Magnetic moments of NaNiHf2F11 (C2/m)

The starting structure is that of NaZr2TiF11 (C2/m), with Ti replaced by Ni, and Zr replaced by Hf.

Method
VASP relaxed the atoms and the lattice in PBE+U, with PBE PAW potentials (F, Na_pv, Ni_pv, Hf_pv), a 520 eV cutoff, Gaussian smearing of 0.05 eV, U = 6.2 eV on Ni d and 5×5×3 k-points along the computed cell's own vectors. r2SCAN was run once at that geometry, with no U, from the same starting spins. The spins are collinear and spin–orbit coupling is left out, so no moment has an orbital part. An atom's moment is the part within a sphere round it, so the atoms' moments needn't add up to the cell's. In a test, such moments on V to Ni lay typically 0.2 to 0.4 μB from measured ordered moments.

Computing times, on virtual CPUs of a shared server
Method | k-points | Work | Runs | Total CPU time
PBE+U (VASP) | 5×5×3 | 1 cell of 15 atoms, relaxed | 2 | 31 min
r2SCAN (VASP) | 5×5×3 | 1 cell of 15 atoms, fixed geometry | 1 | 47 min
A total includes any relaxation, mostly from another method's geometry, and further runs for band edges, spin states, other properties or references, whose cells and meshes can differ.

The PBE+U formation energy is against the pure elements, each relaxed by the same method but with no U on Ni. It includes the fitted corrections of Wang et al. (2021) that the Materials Project uses: −0.462 eV for each F and −2.541 eV for each Ni. In a test on known compounds, such values lay typically 0.05 eV per atom from measured enthalpies, and over 0.18 in one case of ten. It doesn't show whether the crystal is stable against other compounds.

Structure
The crystal is monoclinic, C2/m (No. 12), with a = 9.113 Å, b = 6.746 Å, c = 7.750 Å, β = 115.9°. These and the sites are of the conventional cell, and the computed one has 15 atoms.

Element | Site | Position | Spin moment in PBE+U (μB) | Spin moment in r2SCAN (μB)
F | 8j | 0.0168, 0.2059, 0.3133 | 0.02 | 0.03
F | 2d | 0, 1/2, 1/2 | 0.00 | 0.00
F | 4g | 0, 0.3299, 0 | 0.00 | 0.00
F | 4i | 0.2464, 0, 0.6484 | 0.02 | 0.03
F | 4i | 0.2700, 0, 0.1128 | 0.00 | 0.00
Na | 2a | 0, 0, 0 | 0.00 | 0.00
Ni | 2c | 0, 0, 1/2 | 1.86 | 1.80
Hf | 4i | 0.5077, 0, 0.2374 | 0.01 | 0.01

Results
Net spin moment of the 15-atom cell: PBE+U gives 2.00 μB, r2SCAN gives 2.00 μB
Formation energy: PBE+U gives −3.700 eV/atom
Volume: PBE+U gives 14.29 Å³ per atom

In PBE+U the state given has parallel spins, and a gap at the computed k-points. Its spins started with sizes of 3 μB on Ni. The crystal was relaxed from a start with parallel spins. No other order was tried, so the true one is left open. The relaxation kept the symmetry of the atoms and their starting spins. Any distortions of under 0.02 Å were then averaged out.